Relaxed structures: HfSeTe

In a sheet of HfSeTe, every Hf atom was replaced by Ti, Zr or Sn. Each began in the structure of HfSeTe, and the atoms and the in-plane lattice relaxed within its symmetry.

A sheet of TiSeTe, held on the lattice of HfSeTe, relaxed in PBE (GPAW):
3
Lattice="3.8713 0 0 -1.9356 3.3526 0 0 0 16.3842" pbc="T T F"
Te 0 0 6.638
Ti 1.936 1.118 8.412
Se 0 2.235 9.703
